Relaxed structures: AgGaTe2

In AgGaTe2, one Ag atom in 8 was replaced by Na, Ru or Hf. All runs used one cell of 32 atoms, in which the atoms and the lattice relaxed.

Na substituting for Ag in AgGaTe2 (I-42d), 1 in 8, relaxed in r2SCAN:
{"group": "I-4", "cell": {"a": 9.085, "c": 24.124}, "sites": [["Ag", "2a", 0, 0, 0], ["Ag", "2b", 0, 0, 0.5], ["Ag", "2c", 0, 0.5, 0.25], ["Ag", "8g", 0.2473, 0.7495, 0.1243], ["Ga", "4e", 0, 0, 0.2511], ["Ga", "4f", 0, 0.5, 0.5017], ["Ga", "8g", 0.2461, 0.2535, 0.124], ["Na", "2d", 0, 0.5, 0.75], ["Te", "8g", 0.0088, 0.7378, 0.439], ["Te", "8g", 0.0094, 0.2398, 0.188], ["Te", "8g", 0.0111, 0.7412, 0.9369], ["Te", "8g", 0.0119, 0.2304, 0.6837]]}

Na substituting for Ag in AgGaTe2 (I-42d), 1 in 8, relaxed in PBEsol:
{"group": "I-4", "cell": {"a": 8.954, "c": 24.151}, "sites": [["Ag", "2a", 0, 0, 0], ["Ag", "2b", 0, 0, 0.5], ["Ag", "2c", 0, 0.5, 0.25], ["Ag", "8g", 0.2469, 0.7499, 0.1243], ["Ga", "4e", 0, 0, 0.2512], ["Ga", "4f", 0, 0.5, 0.502], ["Ga", "8g", 0.2451, 0.2542, 0.1237], ["Na", "2d", 0, 0.5, 0.75], ["Te", "8g", 0.0052, 0.7403, 0.4392], ["Te", "8g", 0.0064, 0.2427, 0.1881], ["Te", "8g", 0.0085, 0.7444, 0.9369], ["Te", "8g", 0.0096, 0.2313, 0.6829]]}

Na substituting for Ag in AgGaTe2 (I-42d), 1 in 8, relaxed in HSE06:
{"group": "I-4", "cell": {"a": 9.099, "c": 24.191}, "sites": [["Ag", "2a", 0, 0, 0], ["Ag", "2b", 0, 0, 0.5], ["Ag", "2c", 0, 0.5, 0.25], ["Ag", "8g", 0.2475, 0.7498, 0.1245], ["Ga", "4e", 0, 0, 0.2509], ["Ga", "4f", 0, 0.5, 0.5016], ["Ga", "8g", 0.2463, 0.2534, 0.124], ["Na", "2d", 0, 0.5, 0.75], ["Te", "8g", 0.0094, 0.737, 0.4389], ["Te", "8g", 0.0104, 0.239, 0.188], ["Te", "8g", 0.0118, 0.7403, 0.9369], ["Te", "8g", 0.0127, 0.2298, 0.6838]]}

Na substituting for Ag in AgGaTe2 (I-42d), 1 in 8, relaxed in r2SCANh:
{"group": "I-4", "cell": {"a": 9.074, "c": 24.064}, "sites": [["Ag", "2a", 0, 0, 0], ["Ag", "2b", 0, 0, 0.5], ["Ag", "2c", 0, 0.5, 0.25], ["Ag", "8g", 0.2474, 0.7495, 0.1244], ["Ga", "4e", 0, 0, 0.251], ["Ga", "4f", 0, 0.5, 0.5017], ["Ga", "8g", 0.2463, 0.2534, 0.124], ["Na", "2d", 0, 0.5, 0.75], ["Te", "8g", 0.0095, 0.7371, 0.4389], ["Te", "8g", 0.0102, 0.2391, 0.188], ["Te", "8g", 0.0117, 0.7405, 0.9369], ["Te", "8g", 0.0126, 0.23, 0.6839]]}

Ru substituting for Ag in AgGaTe2 (I-42d), 1 in 8, spin-polarized, relaxed in r2SCAN:
{"group": "I-4", "cell": {"a": 8.992, "c": 24.046}, "sites": [["Ag", "2a", 0, 0, 0], ["Ag", "2b", 0, 0, 0.5], ["Ag", "2c", 0, 0.5, 0.25], ["Ag", "8g", 0.2466, 0.7473, 0.6256], ["Ga", "4e", 0, 0, 0.2494], ["Ga", "4f", 0, 0.5, 0.003], ["Ga", "8g", 0.2439, 0.2546, 0.6271], ["Ru", "2d", 0, 0.5, 0.75], ["Te", "8g", 0.0038, 0.2577, 0.6943], ["Te", "8g", 0.0093, 0.7383, 0.9386], ["Te", "8g", 0.0103, 0.7449, 0.4349], ["Te", "8g", 0.0105, 0.2403, 0.1868]]}

Ru substituting for Ag in AgGaTe2 (I-42d), 1 in 8, spin-polarized, relaxed in PBEsol:
{"group": "I-4", "cell": {"a": 8.864, "c": 24.125}, "sites": [["Ag", "2a", 0, 0, 0], ["Ag", "2b", 0, 0, 0.5], ["Ag", "2c", 0, 0.5, 0.25], ["Ag", "8g", 0.2477, 0.2512, 0.8747], ["Ga", "4e", 0, 0, 0.2496], ["Ga", "4f", 0, 0.5, 0.0028], ["Ga", "8g", 0.243, 0.2544, 0.627], ["Ru", "2d", 0, 0.5, 0.75], ["Te", "8g", 0.0009, 0.7401, 0.6937], ["Te", "8g", 0.0066, 0.7414, 0.9384], ["Te", "8g", 0.0076, 0.7475, 0.4352], ["Te", "8g", 0.0086, 0.2432, 0.187]]}

Hf substituting for Ag in AgGaTe2 (I-42d), 1 in 8, spin-polarized, relaxed in r2SCAN:
{"group": "I-4", "cell": {"a": 9.013, "c": 24.675}, "sites": [["Ag", "2a", 0, 0, 0], ["Ag", "2b", 0, 0, 0.5], ["Ag", "2c", 0, 0.5, 0.25], ["Ag", "8g", 0.24, 0.7537, 0.1248], ["Ga", "4e", 0, 0, 0.2496], ["Ga", "4f", 0, 0.5, 0.0011], ["Ga", "8g", 0.2474, 0.2482, 0.122], ["Hf", "2d", 0, 0.5, 0.75], ["Te", "8g", 0.0056, 0.742, 0.4374], ["Te", "8g", 0.0071, 0.2495, 0.6855], ["Te", "8g", 0.0073, 0.7408, 0.9393], ["Te", "8g", 0.0154, 0.2424, 0.1873]]}

Hf substituting for Ag in AgGaTe2 (I-42d), 1 in 8, spin-polarized, relaxed in PBEsol (doubtful):
{"group": "I-4", "cell": {"a": 8.903, "c": 24.609}, "sites": [["Ag", "2a", 0, 0, 0], ["Ag", "2b", 0, 0, 0.5], ["Ag", "2c", 0, 0.5, 0.25], ["Ag", "8g", 0.2373, 0.7554, 0.1264], ["Ga", "4e", 0, 0, 0.2509], ["Ga", "4f", 0, 0.5, 0.0011], ["Ga", "8g", 0.2466, 0.249, 0.1207], ["Hf", "2d", 0, 0.5, 0.75], ["Te", "8g", 0.0006, 0.2553, 0.4373], ["Te", "8g", 0.0033, 0.7436, 0.9393], ["Te", "8g", 0.0054, 0.2527, 0.6845], ["Te", "8g", 0.0167, 0.2443, 0.1881]]}

Hf substituting for Ag in AgGaTe2 (I-42d), 1 in 8, spin-polarized, relaxed in r2SCANh (doubtful):
{"group": "I-4", "cell": {"a": 9.001, "c": 24.612}, "sites": [["Ag", "2a", 0, 0, 0], ["Ag", "2b", 0, 0, 0.5], ["Ag", "2c", 0, 0.5, 0.25], ["Ag", "8g", 0.2379, 0.7535, 0.1248], ["Ga", "4e", 0, 0, 0.2513], ["Ga", "4f", 0, 0.5, 0.0012], ["Ga", "8g", 0.247, 0.2474, 0.122], ["Hf", "2d", 0, 0.5, 0.75], ["Te", "8g", 0.007, 0.7413, 0.4374], ["Te", "8g", 0.0077, 0.2516, 0.6845], ["Te", "8g", 0.0081, 0.7402, 0.9395], ["Te", "8g", 0.0173, 0.2408, 0.1876]]}
